Relaxed structures: Ta2Nb2TiC5

In Ta2Nb2TiC5, one Nb atom in 8 (site 2 of 2) was replaced by V, Zr or Hf. All runs used one cell of 40 atoms, in which the atoms and the lattice relaxed.

Ta2Nb2TiC5 (R3m), relaxed in r2SCAN:
{"group": "R3m", "cell": {"a": 3.146, "c": 38.452}, "sites": [["C", "3a", 0, 0, 0.0993], ["C", "3a", 0, 0, 0.3013], ["C", "3a", 0, 0, 0.4993], ["C", "3a", 0, 0, 0.6994], ["C", "3a", 0, 0, 0.9007], ["Nb", "3a", 0, 0, 0.2003], ["Nb", "3a", 0, 0, 0.6012], ["Ta", "3a", 0, 0, 0.3988], ["Ta", "3a", 0, 0, 0.7997], ["Ti", "3a", 0, 0, 0]]}

Ta2Nb2TiC5 (R3m), relaxed in PBEsol:
{"group": "R3m", "cell": {"a": 3.126, "c": 38.193}, "sites": [["C", "3a", 0, 0, 0.0992], ["C", "3a", 0, 0, 0.301], ["C", "3a", 0, 0, 0.5005], ["C", "3a", 0, 0, 0.6986], ["C", "3a", 0, 0, 0.9008], ["Nb", "3a", 0, 0, 0.3987], ["Nb", "3a", 0, 0, 0.7996], ["Ta", "3a", 0, 0, 0.2003], ["Ta", "3a", 0, 0, 0.6013], ["Ti", "3a", 0, 0, 0]]}

Ta2Nb2TiC5 (R3m), relaxed in HSE06:
{"group": "R3m", "cell": {"a": 3.131, "c": 38.256}, "sites": [["C", "3a", 0, 0, 0.0993], ["C", "3a", 0, 0, 0.3013], ["C", "3a", 0, 0, 0.4996], ["C", "3a", 0, 0, 0.699], ["C", "3a", 0, 0, 0.9007], ["Nb", "3a", 0, 0, 0.2006], ["Nb", "3a", 0, 0, 0.601], ["Ta", "3a", 0, 0, 0.3989], ["Ta", "3a", 0, 0, 0.7997], ["Ti", "3a", 0, 0, 0.9999]]}

V substituting for Nb (site 2 of 2) in Ta2Nb2TiC5 (R3m), 1 in 8, relaxed in r2SCAN:
{"group": "R3m", "cell": {"a": 6.272, "c": 38.338}, "sites": [["C", "3a", 0, 0, 0.0994], ["C", "3a", 0, 0, 0.3012], ["C", "3a", 0, 0, 0.4996], ["C", "3a", 0, 0, 0.6989], ["C", "3a", 0, 0, 0.9008], ["C", "9b", 0.0009, 0.5004, 0.699], ["C", "9b", 0.0063, 0.5032, 0.3005], ["C", "9b", 0.1667, 0.3335, 0.4326], ["C", "9b", 0.167, 0.3341, 0.8331], ["C", "9b", 0.1697, 0.3394, 0.2349], ["Nb", "3a", 0, 0, 0.2004], ["Nb", "9b", 0.0038, 0.5019, 0.2011], ["Nb", "9b", 0.1669, 0.3337, 0.9345], ["Ta", "3a", 0, 0, 0.3985], ["Ta", "3a", 0, 0, 0.8001], ["Ta", "9b", 0.0007, 0.5004, 0.3988], ["Ta", "9b", 0.1675, 0.335, 0.133], ["Ti", "3a", 0, 0, 0.9998], ["Ti", "9b", 0.168, 0.336, 0.3327], ["V", "3a", 0, 0, 0.6011]]}

V substituting for Nb (site 2 of 2) in Ta2Nb2TiC5 (R3m), 1 in 8, relaxed in PBEsol:
{"group": "R3m", "cell": {"a": 6.232, "c": 38.083}, "sites": [["C", "3a", 0, 0, 0.0993], ["C", "3a", 0, 0, 0.3013], ["C", "3a", 0, 0, 0.4998], ["C", "3a", 0, 0, 0.6986], ["C", "3a", 0, 0, 0.9009], ["C", "9b", 0.0007, 0.5004, 0.6987], ["C", "9b", 0.0071, 0.5035, 0.3005], ["C", "9b", 0.1667, 0.3335, 0.4325], ["C", "9b", 0.167, 0.3341, 0.8333], ["C", "9b", 0.1701, 0.3401, 0.2351], ["Nb", "3a", 0, 0, 0.2007], ["Nb", "9b", 0.0026, 0.5013, 0.201], ["Nb", "9b", 0.1668, 0.3335, 0.9346], ["Ta", "3a", 0, 0, 0.3984], ["Ta", "3a", 0, 0, 0.8001], ["Ta", "9b", 0.0005, 0.5002, 0.3986], ["Ta", "9b", 0.1672, 0.3343, 0.1331], ["Ti", "3a", 0, 0, 0.9996], ["Ti", "9b", 0.1678, 0.3356, 0.3327], ["V", "3a", 0, 0, 0.6011]]}

V substituting for Nb (site 2 of 2) in Ta2Nb2TiC5 (R3m), 1 in 8, relaxed in HSE06:
{"group": "R3m", "cell": {"a": 6.243, "c": 38.118}, "sites": [["C", "3a", 0, 0, 0.0995], ["C", "3a", 0, 0, 0.3013], ["C", "3a", 0, 0, 0.4999], ["C", "3a", 0, 0, 0.6985], ["C", "3a", 0, 0, 0.9008], ["C", "9b", 0.0012, 0.5006, 0.6986], ["C", "9b", 0.0061, 0.503, 0.3005], ["C", "9b", 0.1668, 0.3336, 0.4326], ["C", "9b", 0.1672, 0.3343, 0.8334], ["C", "9b", 0.1698, 0.3396, 0.2351], ["Nb", "3a", 0, 0, 0.2011], ["Nb", "9b", 0.0055, 0.5028, 0.2013], ["Nb", "9b", 0.167, 0.3341, 0.9343], ["Ta", "3a", 0, 0, 0.3987], ["Ta", "3a", 0, 0, 0.8], ["Ta", "9b", 0.0011, 0.5006, 0.3989], ["Ta", "9b", 0.1681, 0.3362, 0.133], ["Ti", "3a", 0, 0, 0.9997], ["Ti", "9b", 0.168, 0.3361, 0.3325], ["V", "3a", 0, 0, 0.5999]]}

Zr substituting for Nb (site 2 of 2) in Ta2Nb2TiC5 (R3m), 1 in 8, relaxed in r2SCAN:
{"group": "R3m", "cell": {"a": 6.308, "c": 38.54}, "sites": [["C", "3a", 0, 0, 0.0993], ["C", "3a", 0, 0, 0.3014], ["C", "3a", 0, 0, 0.4991], ["C", "3a", 0, 0, 0.6996], ["C", "3a", 0, 0, 0.9006], ["C", "9b", 0.0004, 0.5002, 0.499], ["C", "9b", 0.005, 0.5025, 0.9], ["C", "9b", 0.1667, 0.3334, 0.4326], ["C", "9b", 0.1669, 0.3338, 0.033], ["C", "9b", 0.1699, 0.3398, 0.6353], ["Nb", "3a", 0, 0, 0.1996], ["Nb", "9b", 0.0006, 0.5003, 0.6013], ["Nb", "9b", 0.1674, 0.3348, 0.5332], ["Ta", "3a", 0, 0, 0.3987], ["Ta", "3a", 0, 0, 0.7998], ["Ta", "9b", 0.0006, 0.5003, 0.7997], ["Ta", "9b", 0.1667, 0.3334, 0.7322], ["Ti", "3a", 0, 0, 0.0007], ["Ti", "9b", 0.0015, 0.5007, 0.0004], ["Zr", "3a", 0, 0, 0.6012]]}

Zr substituting for Nb (site 2 of 2) in Ta2Nb2TiC5 (R3m), 1 in 8, relaxed in PBEsol:
{"group": "R3m", "cell": {"a": 6.268, "c": 38.276}, "sites": [["C", "3a", 0, 0, 0.1993], ["C", "3a", 0, 0, 0.4007], ["C", "3a", 0, 0, 0.5992], ["C", "3a", 0, 0, 0.8015], ["C", "3a", 0, 0, 0.9993], ["C", "9b", 0.0004, 0.5002, 0.9992], ["C", "9b", 0.005, 0.5025, 0.4001], ["C", "9b", 0.1667, 0.3334, 0.9326], ["C", "9b", 0.1669, 0.3337, 0.5327], ["C", "9b", 0.1699, 0.3397, 0.1353], ["Nb", "3a", 0, 0, 0.6996], ["Nb", "9b", 0.0004, 0.5002, 0.1014], ["Nb", "9b", 0.1672, 0.3344, 0.0333], ["Ta", "3a", 0, 0, 0.2998], ["Ta", "3a", 0, 0, 0.8986], ["Ta", "9b", 0, 0.5, 0.8988], ["Ta", "9b", 0.0004, 0.5002, 0.2997], ["Ti", "3a", 0, 0, 0.5007], ["Ti", "9b", 0.0013, 0.5007, 0.5003], ["Zr", "3a", 0, 0, 0.1013]]}

Zr substituting for Nb (site 2 of 2) in Ta2Nb2TiC5 (R3m), 1 in 8, relaxed in HSE06:
{"group": "R3m", "cell": {"a": 6.277, "c": 38.351}, "sites": [["C", "3a", 0, 0, 0.0993], ["C", "3a", 0, 0, 0.3014], ["C", "3a", 0, 0, 0.4994], ["C", "3a", 0, 0, 0.6993], ["C", "3a", 0, 0, 0.9007], ["C", "9b", 0.0005, 0.5002, 0.4993], ["C", "9b", 0.0049, 0.5025, 0.9], ["C", "9b", 0.1667, 0.3334, 0.4327], ["C", "9b", 0.167, 0.334, 0.0326], ["C", "9b", 0.1699, 0.3398, 0.6353], ["Nb", "3a", 0, 0, 0.1997], ["Nb", "9b", 0.0007, 0.5004, 0.601], ["Nb", "9b", 0.1676, 0.3352, 0.5335], ["Ta", "3a", 0, 0, 0.3987], ["Ta", "3a", 0, 0, 0.7999], ["Ta", "9b", 0.001, 0.5005, 0.7997], ["Ta", "9b", 0.1668, 0.3335, 0.7323], ["Ti", "3a", 0, 0, 0.0006], ["Ti", "9b", 0.0015, 0.5007, 0.0003], ["Zr", "3a", 0, 0, 0.6011]]}

Hf substituting for Nb (site 2 of 2) in Ta2Nb2TiC5 (R3m), 1 in 8, relaxed in r2SCAN:
{"group": "R3m", "cell": {"a": 6.303, "c": 38.514}, "sites": [["C", "3a", 0, 0, 0.0008], ["C", "3a", 0, 0, 0.1986], ["C", "3a", 0, 0, 0.4007], ["C", "3a", 0, 0, 0.5994], ["C", "3a", 0, 0, 0.8004], ["C", "9b", 0, 0.5, 0.4007], ["C", "9b", 0.0003, 0.5001, 0.8005], ["C", "9b", 0.0042, 0.5021, 0.1983], ["C", "9b", 0.1668, 0.3336, 0.3342], ["C", "9b", 0.1681, 0.3361, 0.9331], ["Hf", "3a", 0, 0, 0.8988], ["Nb", "3a", 0, 0, 0.3003], ["Nb", "9b", 0.0011, 0.5005, 0.3], ["Nb", "9b", 0.1669, 0.3338, 0.2321], ["Ta", "3a", 0, 0, 0.1013], ["Ta", "3a", 0, 0, 0.7001], ["Ta", "9b", 0.0001, 0.5, 0.1012], ["Ta", "9b", 0.167, 0.3339, 0.0336], ["Ti", "3a", 0, 0, 0.4994], ["Ti", "9b", 0.1673, 0.3345, 0.833]]}

Hf substituting for Nb (site 2 of 2) in Ta2Nb2TiC5 (R3m), 1 in 8, relaxed in PBEsol:
{"group": "R3m", "cell": {"a": 6.264, "c": 38.254}, "sites": [["C", "3a", 0, 0, 0.0992], ["C", "3a", 0, 0, 0.3015], ["C", "3a", 0, 0, 0.4994], ["C", "3a", 0, 0, 0.6993], ["C", "3a", 0, 0, 0.9007], ["C", "9b", 0.0003, 0.5001, 0.4993], ["C", "9b", 0.0031, 0.5015, 0.9003], ["C", "9b", 0.1667, 0.3334, 0.4326], ["C", "9b", 0.1668, 0.3335, 0.0326], ["C", "9b", 0.1689, 0.3377, 0.6351], ["Hf", "3a", 0, 0, 0.6013], ["Nb", "3a", 0, 0, 0.1997], ["Nb", "9b", 0.0003, 0.5002, 0.6013], ["Nb", "9b", 0.167, 0.3341, 0.5333], ["Ta", "3a", 0, 0, 0.3986], ["Ta", "3a", 0, 0, 0.7999], ["Ta", "9b", 0.0003, 0.5002, 0.7997], ["Ta", "9b", 0.1667, 0.3333, 0.7321], ["Ti", "3a", 0, 0, 0.0006], ["Ti", "9b", 0.0011, 0.5006, 0.0003]]}

Hf substituting for Nb (site 2 of 2) in Ta2Nb2TiC5 (R3m), 1 in 8, relaxed in HSE06:
{"group": "R3m", "cell": {"a": 6.274, "c": 38.331}, "sites": [["C", "3a", 0, 0, 0.1993], ["C", "3a", 0, 0, 0.4007], ["C", "3a", 0, 0, 0.5993], ["C", "3a", 0, 0, 0.8014], ["C", "3a", 0, 0, 0.9994], ["C", "9b", 0.0004, 0.5002, 0.9994], ["C", "9b", 0.0034, 0.5017, 0.4002], ["C", "9b", 0.1667, 0.3334, 0.9327], ["C", "9b", 0.1669, 0.3338, 0.5325], ["C", "9b", 0.1691, 0.3382, 0.1351], ["Hf", "3a", 0, 0, 0.1012], ["Nb", "3a", 0, 0, 0.6998], ["Nb", "9b", 0.0007, 0.5004, 0.101], ["Nb", "9b", 0.1676, 0.3352, 0.0335], ["Ta", "3a", 0, 0, 0.3], ["Ta", "3a", 0, 0, 0.8987], ["Ta", "9b", 0.0011, 0.5006, 0.2997], ["Ta", "9b", 0.1668, 0.3336, 0.2323], ["Ti", "3a", 0, 0, 0.5005], ["Ti", "9b", 0.0014, 0.5007, 0.5002]]}
